Relaxed structures: CoC4N2H4Cl2

In CoC4N2H4Cl2, every Cl atom was replaced by F, Br or I. Each began in the structure of CoC4N2H4Cl2, and the atoms and the lattice relaxed within its symmetry.

CoC4N2H4Cl2 (Cmmm), spin-polarized, relaxed in rVV10:
{"group": "Cmmm", "cell": {"a": 6.687, "b": 12.056, "c": 3.561}, "sites": [["C", "8p", 0.1036, 0.4046, 0], ["Cl", "4j", 0, 0.1381, 0.5], ["Co", "2a", 0, 0, 0], ["H", "8p", 0.1853, 0.3271, 0], ["N", "4g", 0.2108, 0.5, 0]]}

CoC4N2H4Br2 (Cmmm), held on the lattice of CoC4N2H4Cl2, spin-polarized, relaxed in rVV10:
{"group": "Cmmm", "cell": {"a": 6.688, "b": 12.056, "c": 3.561}, "sites": [["Br", "4j", 0, 0.1499, 0.5], ["C", "8p", 0.1034, 0.4049, 0], ["Co", "2a", 0, 0, 0], ["H", "8p", 0.1837, 0.3271, 0], ["N", "4g", 0.2112, 0.5, 0]]}
